Relaxed structures: Pb2CdSnSe2S2

In Pb2CdSnSe2S2, every Cd atom was replaced by Mg, Zn or Hg. Each began in the structure of Pb2CdSnSe2S2, and the atoms and the lattice relaxed within its symmetry.

Pb2CdSnSe2S2 (Pm), relaxed in PBEsol (VASP):
{"group": "Pm", "cell": {"a": 7.2, "b": 4.138, "c": 20.055, "beta": 90.18}, "sites": [["Cd", "1b", 0.1681, 0.5, 0.6705], ["Cd", "1b", 0.4986, 0.5, 0.9879], ["Cd", "1b", 0.8336, 0.5, 0.3368], ["Pb", "1a", 0.3334, 0, 0.3369], ["Pb", "1a", 0.6675, 0, 0.6699], ["Pb", "1a", 0.9997, 0, 0.9907], ["Pb", "1b", 0.1663, 0.5, 0.1628], ["Pb", "1b", 0.4995, 0.5, 0.5092], ["Pb", "1b", 0.8343, 0.5, 0.8297], ["S", "1a", 0.0137, 0, 0.7462], ["S", "1a", 0.3169, 0, 0.5942], ["S", "1a", 0.6484, 0, 0.9147], ["S", "1b", 0.1812, 0.5, 0.9104], ["S", "1b", 0.4837, 0.5, 0.7485], ["S", "1b", 0.8542, 0.5, 0.5917], ["Se", "1a", 0.3472, 0, 0.0717], ["Se", "1a", 0.6821, 0, 0.4181], ["Se", "1a", 0.9831, 0, 0.2557], ["Se", "1b", 0.1564, 0.5, 0.4233], ["Se", "1b", 0.5121, 0.5, 0.2502], ["Se", "1b", 0.8184, 0.5, 0.0756], ["Sn", "1a", 0.0034, 0, 0.5118], ["Sn", "1a", 0.3327, 0, 0.83], ["Sn", "1a", 0.6655, 0, 0.1635]]}

Pb2MgSnSe2S2 (Pm), held on the lattice of Pb2CdSnSe2S2, relaxed in PBEsol (VASP):
{"group": "Pm", "cell": {"a": 7.2, "b": 4.138, "c": 20.055, "beta": 90.18}, "sites": [["Mg", "1b", 0.1686, 0.5, 0.6694], ["Mg", "1b", 0.4977, 0.5, 0.9865], ["Mg", "1b", 0.8324, 0.5, 0.3359], ["Pb", "1a", 0.0007, 0, 0.991], ["Pb", "1a", 0.3326, 0, 0.3364], ["Pb", "1a", 0.6673, 0, 0.6695], ["Pb", "1b", 0.1664, 0.5, 0.1624], ["Pb", "1b", 0.4976, 0.5, 0.5077], ["Pb", "1b", 0.8357, 0.5, 0.8293], ["S", "1a", 0.0161, 0, 0.7451], ["S", "1a", 0.3113, 0, 0.5966], ["S", "1a", 0.6423, 0, 0.9174], ["S", "1b", 0.1897, 0.5, 0.9123], ["S", "1b", 0.4791, 0.5, 0.7469], ["S", "1b", 0.8627, 0.5, 0.5938], ["Se", "1a", 0.3494, 0, 0.0708], ["Se", "1a", 0.6844, 0, 0.4167], ["Se", "1a", 0.9784, 0, 0.2579], ["Se", "1b", 0.1518, 0.5, 0.4223], ["Se", "1b", 0.5175, 0.5, 0.2514], ["Se", "1b", 0.814, 0.5, 0.0744], ["Sn", "1a", 0.0034, 0, 0.5125], ["Sn", "1a", 0.3344, 0, 0.8302], ["Sn", "1a", 0.6663, 0, 0.1636]]}
